Relaxed structures: Sr4Mg3Ag

Films of Sr4Mg3Ag with (110) faces were cut to different thicknesses. Each has the bulk's composition, and bare surfaces. Indices refer to the conventional cell of the ordered crystal (P4/mmm). The in-plane lattice was held at the bulk's, and all atoms relaxed.

Sr4Mg3Ag (P4/mmm), relaxed in PBEsol:
{"group": "P4/mmm", "cell": {"a": 4.043, "c": 16.265}, "sites": [["Ag", "1d", 0.5, 0.5, 0.5], ["Mg", "1c", 0.5, 0.5, 0], ["Mg", "2h", 0.5, 0.5, 0.2575], ["Sr", "2g", 0, 0, 0.1291], ["Sr", "2g", 0, 0, 0.3884]]}

Sr4Mg3Ag (P4/mmm), relaxed in r2SCAN+rVV10:
{"group": "P4/mmm", "cell": {"a": 4.087, "c": 16.43}, "sites": [["Ag", "1d", 0.5, 0.5, 0.5], ["Mg", "1c", 0.5, 0.5, 0], ["Mg", "2h", 0.5, 0.5, 0.2573], ["Sr", "2g", 0, 0, 0.1294], ["Sr", "2g", 0, 0, 0.3881]]}

The (110) surface of Sr4Mg3Ag (P4/mmm), 5.7 Å film, relaxed in r2SCAN:
16
Lattice="16.4807 0 0 0 5.815 0 0 0 15.8584" pbc="T T F"
Sr 2.016 2.908 5.763
Sr 14.465 2.908 5.763
Sr 6.233 2.908 6.438
Sr 10.247 2.908 6.438
Ag 8.24 0 6.951
Mg 0 0 7.1
Mg 3.698 0 7.055
Mg 12.783 0 7.055
Mg 0 2.908 8.758
Mg 3.698 2.908 8.803
Mg 12.783 2.908 8.803
Ag 8.24 2.908 8.908
Sr 6.233 0 9.42
Sr 10.247 0 9.42
Sr 2.016 0 10.096
Sr 14.465 0 10.096

The (110) surface of Sr4Mg3Ag (P4/mmm), 5.7 Å film, relaxed in PBEsol:
16
Lattice="16.2663 0 0 0 5.7171 0 0 0 15.8584" pbc="T T F"
Sr 1.985 2.859 5.771
Sr 14.281 2.859 5.771
Sr 6.159 2.859 6.451
Sr 10.107 2.859 6.451
Ag 8.133 0 6.976
Mg 0 0 7.114
Mg 3.653 0 7.071
Mg 12.614 0 7.071
Mg 0 2.859 8.744
Mg 3.653 2.859 8.787
Mg 12.614 2.859 8.787
Ag 8.133 2.859 8.882
Sr 6.159 0 9.407
Sr 10.107 0 9.407
Sr 1.985 0 10.088
Sr 14.281 0 10.088

The (110) surface of Sr4Mg3Ag (P4/mmm), 5.7 Å film, relaxed in r2SCAN+rVV10:
16
Lattice="16.4306 0 0 0 5.7805 0 0 0 15.8584" pbc="T T F"
Sr 2.009 2.89 5.715
Sr 14.421 2.89 5.715
Sr 6.202 2.89 6.425
Sr 10.228 2.89 6.425
Ag 8.215 0 7.002
Mg 0 0 7.12
Mg 3.649 0 7.077
Mg 12.781 0 7.077
Mg 0 2.89 8.738
Mg 3.649 2.89 8.781
Mg 12.781 2.89 8.781
Ag 8.215 2.89 8.856
Sr 6.202 0 9.433
Sr 10.228 0 9.433
Sr 2.009 0 10.143
Sr 14.421 0 10.143

The (110) surface of Sr4Mg3Ag (P4/mmm), 8.6 Å film, relaxed in r2SCAN:
24
Lattice="16.4807 0 0 0 5.815 0 0 0 18.7168" pbc="T T F"
Sr 2.091 2.908 6.343
Sr 14.39 2.908 6.343
Mg 0 0 6.578
Mg 4.183 0 6.629
Mg 12.298 0 6.629
Sr 6.321 2.908 6.559
Sr 10.16 2.908 6.559
Ag 8.24 0 6.717
Sr 2.068 0 9.358
Sr 6.366 0 9.358
Sr 10.115 0 9.358
Sr 14.412 0 9.358
Mg 0 2.908 9.358
Mg 4.115 2.908 9.358
Ag 8.24 2.908 9.358
Mg 12.366 2.908 9.358
Ag 8.24 0 12
Mg 0 0 12.139
Mg 4.183 0 12.088
Mg 12.298 0 12.088
Sr 6.321 2.908 12.158
Sr 10.16 2.908 12.158
Sr 2.091 2.908 12.374
Sr 14.39 2.908 12.374

The (110) surface of Sr4Mg3Ag (P4/mmm), 8.6 Å film, relaxed in PBEsol:
24
Lattice="16.2663 0 0 0 5.7171 0 0 0 18.7168" pbc="T T F"
Sr 2.072 2.859 6.384
Sr 14.194 2.859 6.384
Mg 0 0 6.627
Sr 6.259 2.859 6.579
Sr 10.008 2.859 6.579
Mg 4.144 0 6.678
Mg 12.123 0 6.678
Ag 8.133 0 6.752
Sr 2.046 0 9.358
Sr 6.295 0 9.358
Sr 9.971 0 9.358
Sr 14.221 0 9.358
Mg 0 2.859 9.358
Mg 4.081 2.859 9.358
Ag 8.133 2.859 9.358
Mg 12.185 2.859 9.358
Mg 4.144 0 12.038
Ag 8.133 0 11.965
Mg 12.123 0 12.038
Mg 0 0 12.09
Sr 6.259 2.859 12.137
Sr 10.008 2.859 12.137
Sr 2.072 2.859 12.333
Sr 14.194 2.859 12.333

The (110) surface of Sr4Mg3Ag (P4/mmm), 8.6 Å film, relaxed in r2SCAN+rVV10:
24
Lattice="16.4306 0 0 0 5.7805 0 0 0 18.7168" pbc="T T F"
Sr 2.088 2.89 6.34
Sr 14.343 2.89 6.34
Mg 0 0 6.586
Mg 4.177 0 6.637
Mg 12.254 0 6.637
Sr 6.309 2.89 6.563
Sr 10.121 2.89 6.563
Ag 8.215 0 6.743
Sr 2.066 0 9.358
Sr 6.349 0 9.358
Sr 10.081 0 9.358
Sr 14.364 0 9.358
Mg 0 2.89 9.358
Mg 4.105 2.89 9.358
Ag 8.215 2.89 9.358
Mg 12.326 2.89 9.358
Ag 8.215 0 11.974
Mg 0 0 12.13
Mg 4.177 0 12.08
Mg 12.254 0 12.08
Sr 6.309 2.89 12.154
Sr 10.121 2.89 12.154
Sr 2.088 2.89 12.377
Sr 14.343 2.89 12.377

The (110) surface of Sr4Mg3Ag (P4/mmm), 11.4 Å film, relaxed in r2SCAN:
32
Lattice="16.4807 0 0 0 5.815 0 0 0 21.5752" pbc="T T F"
Sr 2.101 2.908 6.095
Sr 14.379 2.908 6.095
Sr 6.331 2.908 6.504
Sr 10.15 2.908 6.504
Mg 0 0 6.618
Mg 4.115 0 6.738
Mg 12.366 0 6.738
Ag 8.24 0 6.865
Mg 0 2.908 8.916
Mg 4.036 2.908 9.059
Mg 12.445 2.908 9.059
Ag 8.24 2.908 9.212
Sr 2.023 0 9.441
Sr 14.458 0 9.441
Sr 6.316 0 9.459
Sr 10.164 0 9.459
Sr 2.023 2.908 12.134
Sr 6.316 2.908 12.116
Sr 10.164 2.908 12.116
Sr 14.458 2.908 12.134
Ag 8.24 0 12.363
Mg 4.036 0 12.516
Mg 12.445 0 12.516
Mg 0 0 12.659
Ag 8.24 2.908 14.71
Mg 4.115 2.908 14.837
Mg 12.366 2.908 14.837
Mg 0 2.908 14.957
Sr 6.331 0 15.071
Sr 10.15 0 15.071
Sr 2.101 0 15.48
Sr 14.379 0 15.48

The (110) surface of Sr4Mg3Ag (P4/mmm), 11.4 Å film, relaxed in PBEsol:
32
Lattice="16.2663 0 0 0 5.7171 0 0 0 21.5752" pbc="T T F"
Sr 2.079 2.859 6.258
Sr 14.187 2.859 6.258
Sr 6.263 2.859 6.549
Sr 10.003 2.859 6.549
Mg 0 0 6.689
Mg 4.117 0 6.796
Mg 12.149 0 6.796
Ag 8.133 0 6.902
Mg 0 2.859 9.045
Mg 4.039 2.859 9.149
Mg 12.227 2.859 9.149
Ag 8.133 2.859 9.219
Sr 2.018 0 9.435
Sr 14.249 0 9.435
Sr 6.267 0 9.47
Sr 10 0 9.47
Sr 2.018 2.859 12.14
Sr 6.267 2.859 12.105
Sr 10 2.859 12.105
Sr 14.249 2.859 12.14
Mg 4.039 0 12.426
Ag 8.133 0 12.356
Mg 12.227 0 12.426
Mg 0 0 12.53
Ag 8.133 2.859 14.674
Mg 4.117 2.859 14.78
Mg 12.149 2.859 14.78
Mg 0 2.859 14.886
Sr 6.263 0 15.026
Sr 10.003 0 15.026
Sr 2.079 0 15.317
Sr 14.187 0 15.317

The (110) surface of Sr4Mg3Ag (P4/mmm), 11.4 Å film, relaxed in r2SCAN+rVV10:
32
Lattice="16.4306 0 0 0 5.7805 0 0 0 21.5752" pbc="T T F"
Sr 2.101 2.89 6.09
Sr 14.33 2.89 6.09
Sr 6.32 2.89 6.512
Sr 10.11 2.89 6.512
Mg 0 0 6.64
Mg 4.114 0 6.76
Mg 12.317 0 6.76
Ag 8.215 0 6.905
Mg 0 2.89 8.908
Mg 4.03 2.89 9.06
Mg 12.401 2.89 9.06
Ag 8.215 2.89 9.211
Sr 2.018 0 9.453
Sr 6.303 0 9.476
Sr 10.128 0 9.476
Sr 14.413 0 9.453
Sr 2.018 2.89 12.122
Sr 6.303 2.89 12.1
Sr 10.128 2.89 12.1
Sr 14.413 2.89 12.122
Ag 8.215 0 12.365
Mg 4.03 0 12.515
Mg 12.401 0 12.515
Mg 0 0 12.667
Ag 8.215 2.89 14.671
Mg 4.114 2.89 14.815
Mg 12.317 2.89 14.815
Mg 0 2.89 14.936
Sr 6.32 0 15.063
Sr 10.11 0 15.063
Sr 2.101 0 15.485
Sr 14.33 0 15.485

The (110) surface of Sr4Mg3Ag (P4/mmm), 14.3 Å film, relaxed in r2SCAN:
40
Lattice="16.4807 0 0 0 5.815 0 0 0 24.4335" pbc="T T F"
Sr 2.123 2.908 6.242
Sr 14.358 2.908 6.242
Sr 6.346 2.908 6.511
Sr 10.135 2.908 6.511
Mg 0 0 6.583
Mg 4.219 0 6.661
Mg 12.262 0 6.661
Ag 8.24 0 6.762
Mg 0 2.908 9.116
Mg 4.138 2.908 9.213
Mg 12.343 2.908 9.213
Sr 2.084 0 9.333
Sr 14.396 0 9.333
Ag 8.24 2.908 9.288
Sr 6.365 0 9.396
Sr 10.115 0 9.396
Mg 0 0 12.217
Mg 4.17 0 12.217
Ag 8.24 0 12.217
Mg 12.31 0 12.217
Sr 2.074 2.908 12.217
Sr 6.345 2.908 12.217
Sr 10.136 2.908 12.217
Sr 14.407 2.908 12.217
Sr 6.365 0 15.038
Sr 10.115 0 15.038
Sr 2.084 0 15.101
Sr 14.396 0 15.101
Ag 8.24 2.908 15.145
Mg 4.138 2.908 15.221
Mg 12.343 2.908 15.221
Mg 0 2.908 15.318
Ag 8.24 0 17.672
Mg 4.219 0 17.773
Mg 12.262 0 17.773
Mg 0 0 17.85
Sr 6.346 2.908 17.922
Sr 10.135 2.908 17.922
Sr 2.123 2.908 18.192
Sr 14.358 2.908 18.192

The (110) surface of Sr4Mg3Ag (P4/mmm), 14.3 Å film, relaxed in PBEsol:
40
Lattice="16.2663 0 0 0 5.7171 0 0 0 24.4335" pbc="T T F"
Sr 2.102 2.859 6.352
Sr 14.165 2.859 6.352
Sr 6.28 2.859 6.58
Sr 9.986 2.859 6.58
Mg 0 0 6.659
Mg 4.185 0 6.744
Mg 12.081 0 6.744
Ag 8.133 0 6.837
Mg 0 2.859 9.194
Mg 4.11 2.859 9.275
Ag 8.133 2.859 9.319
Mg 12.156 2.859 9.275
Sr 2.062 0 9.373
Sr 6.298 0 9.437
Sr 9.968 0 9.437
Sr 14.205 0 9.373
Mg 0 0 12.217
Mg 4.129 0 12.217
Ag 8.133 0 12.217
Mg 12.137 0 12.217
Sr 2.055 2.859 12.217
Sr 6.288 2.859 12.217
Sr 9.978 2.859 12.217
Sr 14.211 2.859 12.217
Sr 6.298 0 14.997
Sr 9.968 0 14.997
Sr 2.062 0 15.06
Sr 14.205 0 15.06
Ag 8.133 2.859 15.114
Mg 0 2.859 15.24
Mg 4.11 2.859 15.158
Mg 12.156 2.859 15.158
Ag 8.133 0 17.597
Mg 4.185 0 17.689
Mg 12.081 0 17.689
Mg 0 0 17.775
Sr 6.28 2.859 17.854
Sr 9.986 2.859 17.854
Sr 2.102 2.859 18.082
Sr 14.165 2.859 18.082

The (110) surface of Sr4Mg3Ag (P4/mmm), 14.3 Å film, relaxed in r2SCAN+rVV10:
40
Lattice="16.4306 0 0 0 5.7805 0 0 0 24.4335" pbc="T T F"
Sr 2.123 2.89 6.251
Sr 14.308 2.89 6.251
Sr 6.335 2.89 6.531
Sr 10.095 2.89 6.531
Mg 0 0 6.606
Mg 4.22 0 6.688
Mg 12.211 0 6.688
Ag 8.215 0 6.806
Mg 0 2.89 9.124
Mg 4.134 2.89 9.227
Mg 12.296 2.89 9.227
Sr 2.081 0 9.346
Sr 14.349 0 9.346
Ag 8.215 2.89 9.303
Sr 6.353 0 9.419
Sr 10.077 0 9.419
Mg 0 0 12.217
Mg 4.161 0 12.217
Ag 8.215 0 12.217
Mg 12.27 0 12.217
Sr 2.069 2.89 12.217
Sr 6.335 2.89 12.217
Sr 10.096 2.89 12.217
Sr 14.362 2.89 12.217
Sr 6.353 0 15.015
Sr 10.077 0 15.015
Sr 2.081 0 15.087
Sr 14.349 0 15.087
Ag 8.215 2.89 15.131
Mg 4.134 2.89 15.207
Mg 12.296 2.89 15.207
Mg 0 2.89 15.309
Ag 8.215 0 17.628
Mg 4.22 0 17.746
Mg 12.211 0 17.746
Mg 0 0 17.827
Sr 6.335 2.89 17.903
Sr 10.095 2.89 17.903
Sr 2.123 2.89 18.182
Sr 14.308 2.89 18.182
